Relaxed structures: CuInSn2O6

In CuInSn2O6, every In atom was replaced by Al, Sc or Ga. Each began in the structure of CuInSn2O6, and the atoms and the lattice relaxed within its symmetry.

CuGaSn2O6 (Pmm2), held on the lattice of CuInSn2O6, spin-polarized, relaxed in PBEsol (VASP):
{"group": "Pmm2", "cell": {"a": 3.432, "b": 7.926, "c": 5.106}, "sites": [["Cu", "1b", 0, 0.5, 0.6595], ["Ga", "1a", 0, 0, 0.8714], ["O", "1c", 0.5, 0, 0.5915], ["O", "1d", 0.5, 0.5, 0.4012], ["O", "2g", 0, 0.2574, 0.6155], ["O", "2h", 0.5, 0.1594, 0.033], ["Sn", "2h", 0.5, 0.2362, 0.3995]]}
